Relaxed structures: YGaAl4N6

Biaxial strain was applied to YGaAl4N6 in the (001) plane. Positive strain is tensile. Indices refer to the conventional cell of the ordered crystal (Cm). The atoms and the rest of the lattice relaxed, so that the only stress is the imposed one.

YGaAl4N6 (Cm), -0.5% biaxial strain in the (001) plane, relaxed in PBE (VASP):
{"group": "Cm", "cell": {"a": 16.982, "b": 3.229, "c": 5.195, "beta": 90.62}, "sites": [["Al", "2a", 0.0499, 0.5, 0.0077], ["Al", "2a", 0.2266, 0, 0.0015], ["Al", "2a", 0.3888, 0.5, 0.9985], ["Al", "2a", 0.4388, 0, 0.4969], ["Ga", "2a", 0.2849, 0.5, 0.4975], ["N", "2a", 0.039, 0.5, 0.3644], ["N", "2a", 0.1115, 0, 0.9345], ["N", "2a", 0.2361, 0, 0.3616], ["N", "2a", 0.2787, 0.5, 0.8817], ["N", "2a", 0.3919, 0.5, 0.3719], ["N", "2a", 0.4417, 0, 0.8723], ["Y", "2a", 0.112, 0, 0.4913]]}

YGaAl4N6 (Cm), +0.5% biaxial strain in the (001) plane, relaxed in PBE (VASP):
{"group": "Cm", "cell": {"a": 17.153, "b": 3.262, "c": 5.158, "beta": 90.57}, "sites": [["Al", "2a", 0.0613, 0.5, 0.5039], ["Al", "2a", 0.1112, 0, 0.002], ["Al", "2a", 0.2729, 0.5, 0.9995], ["Al", "2a", 0.4504, 0, 0.994], ["Ga", "2a", 0.2149, 0, 0.5036], ["N", "2a", 0.0585, 0.5, 0.1262], ["N", "2a", 0.1081, 0, 0.6265], ["N", "2a", 0.221, 0, 0.1167], ["N", "2a", 0.2638, 0.5, 0.6361], ["N", "2a", 0.3885, 0.5, 0.0648], ["N", "2a", 0.4612, 0, 0.6337], ["Y", "2a", 0.3882, 0.5, 0.513]]}

YGaAl4N6 (Cm), +1% biaxial strain in the (001) plane, relaxed in PBE (VASP):
{"group": "Cm", "cell": {"a": 17.238, "b": 3.278, "c": 5.139, "beta": 90.54}, "sites": [["Al", "2a", 0.0613, 0.5, 0.5043], ["Al", "2a", 0.1112, 0, 0.0023], ["Al", "2a", 0.2727, 0.5, 0], ["Al", "2a", 0.4506, 0, 0.9948], ["Ga", "2a", 0.2149, 0, 0.5042], ["N", "2a", 0.0586, 0.5, 0.1255], ["N", "2a", 0.1081, 0, 0.6257], ["N", "2a", 0.2209, 0, 0.1159], ["N", "2a", 0.2638, 0.5, 0.635], ["N", "2a", 0.3885, 0.5, 0.0644], ["N", "2a", 0.4613, 0, 0.6327], ["Y", "2a", 0.3883, 0.5, 0.5152]]}

YGaAl4N6 (Cm), +1% biaxial strain in the (001) plane, other dimensions held, relaxed in PBE (VASP):
{"group": "Cm", "cell": {"a": 17.238, "b": 3.278, "c": 5.176, "beta": 90.6}, "sites": [["Al", "2a", 0.0612, 0.5, 0.5041], ["Al", "2a", 0.1111, 0, 0.0021], ["Al", "2a", 0.2728, 0.5, 0.9992], ["Al", "2a", 0.4505, 0, 0.9937], ["Ga", "2a", 0.2149, 0, 0.5039], ["N", "2a", 0.0585, 0.5, 0.1262], ["N", "2a", 0.1081, 0, 0.6264], ["N", "2a", 0.221, 0, 0.1166], ["N", "2a", 0.2639, 0.5, 0.6358], ["N", "2a", 0.3885, 0.5, 0.065], ["N", "2a", 0.4612, 0, 0.6335], ["Y", "2a", 0.3883, 0.5, 0.5134]]}
